Relaxed structures: InAl2NAs2

The outermost plane of As on both faces of a (11-20) film of InAl2NAs2 was replaced by P or Sb. The film has 24 atoms in its cell. They relaxed, at the in-plane lattice that an earlier step gave it.

A (11-20) film of InAl2NAs2, about 8 Å thick (on the ordered crystal's own axes), relaxed in PBEsol (VASP):
24
Lattice="9.3671 0 0 0 6.6685 0 0 0 18.7751" pbc="T T F"
As 2.591 3.381 6.082
As 8.561 5.613 6.056
N 5.203 0.947 6.915
Al 3.434 1.263 6.899
Al 0.291 3.598 6.861
In 6.158 5.753 7.055
Al 9.296 6.513 8.234
Al 3.363 4.304 8.266
As 8.512 2.153 8.443
In 5.898 2.257 8.432
N 5.233 4.383 8.466
As 2.346 6.514 8.496
N 5.233 1.048 10.31
As 2.346 3.18 10.279
As 8.512 5.488 10.333
In 5.898 5.591 10.343
Al 3.363 0.97 10.509
Al 9.296 3.179 10.541
In 6.158 2.419 11.72
Al 0.291 0.264 11.914
N 5.203 4.281 11.86
Al 3.434 4.598 11.876
As 2.591 0.046 12.693
As 8.561 2.279 12.719

A (11-20) film of InAl2NAs2, about 8 Å thick (on the ordered crystal's own axes), relaxed in r2SCAN (our DFT code):
24
Lattice="9.3671 0 0 0 6.6685 0 0 0 18.7751" pbc="T T F"
As 2.586 3.37 6.107
As 8.56 5.613 6.079
Al 0.277 3.583 6.816
N 5.201 0.944 6.912
Al 3.444 1.255 6.87
In 6.142 5.742 7.035
Al 9.309 6.53 8.245
Al 3.359 4.313 8.282
As 8.524 2.166 8.43
In 5.905 2.256 8.425
N 5.225 4.383 8.467
As 2.356 6.526 8.472
N 5.225 1.049 10.308
As 2.356 3.192 10.303
As 8.524 5.5 10.346
In 5.905 5.59 10.35
Al 3.359 0.978 10.493
Al 9.309 3.195 10.53
In 6.142 2.408 11.741
N 5.201 4.279 11.863
Al 3.444 4.589 11.905
Al 0.277 0.248 11.96
As 2.586 0.036 12.668
As 8.56 2.279 12.696

A (11-20) film of InAl2NAs2, about 8 Å thick (on the ordered crystal's own axes), with P for the outermost As, relaxed in PBEsol (VASP):
24
Lattice="9.3671 0 0 0 6.6685 0 0 0 19.6434" pbc="T T F"
P 8.562 5.567 6.645
P 2.556 3.35 6.665
N 5.195 0.953 7.345
Al 3.422 1.29 7.345
Al 0.318 3.627 7.333
In 6.186 5.772 7.506
Al 3.36 4.305 8.695
Al 9.293 6.502 8.679
As 8.514 2.145 8.857
In 5.902 2.265 8.862
N 5.232 4.389 8.89
As 2.346 6.514 8.92
As 2.346 3.18 10.723
N 5.232 1.055 10.753
As 8.514 5.479 10.786
In 5.902 5.599 10.782
Al 3.36 0.97 10.949
Al 9.293 3.168 10.964
In 6.186 2.438 12.138
Al 0.318 0.293 12.31
N 5.195 4.287 12.298
Al 3.422 4.624 12.298
P 2.556 0.016 12.979
P 8.562 2.233 12.999

A (11-20) film of InAl2NAs2, about 8 Å thick (on the ordered crystal's own axes), with P for the outermost As, relaxed in r2SCAN (our DFT code):
24
Lattice="9.3671 0 0 0 6.6685 0 0 0 19.6434" pbc="T T F"
P 2.55 3.341 6.684
P 8.562 5.564 6.662
N 5.193 0.953 7.341
Al 3.431 1.282 7.32
Al 0.304 3.61 7.292
In 6.169 5.763 7.485
Al 3.356 4.314 8.707
Al 9.306 6.517 8.684
As 8.526 2.156 8.849
In 5.91 2.265 8.854
N 5.224 4.391 8.892
As 2.356 6.525 8.9
As 2.356 3.191 10.744
N 5.224 1.056 10.752
As 8.526 5.49 10.795
In 5.91 5.6 10.789
Al 3.356 0.979 10.936
Al 9.306 3.183 10.959
In 6.169 2.428 12.159
N 5.193 4.287 12.302
Al 3.431 4.616 12.324
Al 0.304 0.276 12.352
P 2.55 0.006 12.959
P 8.562 2.23 12.981

A (11-20) film of InAl2NAs2, about 8 Å thick (on the ordered crystal's own axes), with Sb for the outermost As, relaxed in PBEsol (VASP):
24
Lattice="9.3671 0 0 0 6.6685 0 0 0 19.6434" pbc="T T F"
Sb 2.662 3.421 6.227
Sb 8.535 5.711 6.191
Al 0.231 3.555 7.207
Al 3.462 1.2 7.314
N 5.226 0.929 7.368
In 6.097 5.705 7.453
Al 9.303 6.555 8.642
Al 3.373 4.3 8.705
In 5.898 2.239 8.877
As 8.516 2.191 8.908
N 5.238 4.367 8.919
As 2.345 6.507 8.95
N 5.238 1.033 10.725
As 2.345 3.173 10.694
As 8.516 5.526 10.735
In 5.898 5.573 10.766
Al 3.373 0.965 10.938
Al 9.303 3.221 11.002
In 6.097 2.37 12.19
N 5.226 4.263 12.275
Al 3.462 4.535 12.329
Al 0.231 0.221 12.436
Sb 2.662 0.086 13.416
Sb 8.535 2.377 13.453

A (11-20) film of InAl2NAs2, about 8 Å thick (on the ordered crystal's own axes), with Sb for the outermost As, relaxed in r2SCAN (our DFT code):
24
Lattice="9.3671 0 0 0 6.6685 0 0 0 19.6434" pbc="T T F"
Sb 2.658 3.406 6.243
Sb 8.534 5.717 6.208
Al 0.212 3.535 7.15
Al 3.477 1.188 7.284
N 5.227 0.922 7.375
In 6.081 5.69 7.432
Al 3.368 4.309 8.721
Al 9.316 6.576 8.659
In 5.904 2.238 8.876
As 8.527 2.21 8.891
N 5.228 4.368 8.918
As 2.355 6.521 8.926
N 5.228 1.033 10.725
As 2.355 3.187 10.717
As 8.527 5.544 10.753
In 5.904 5.572 10.767
Al 3.368 0.974 10.922
Al 9.316 3.242 10.984
In 6.081 2.356 12.211
N 5.227 4.256 12.268
Al 3.477 4.522 12.359
Al 0.212 0.201 12.493
Sb 2.658 0.072 13.401
Sb 8.534 2.383 13.436
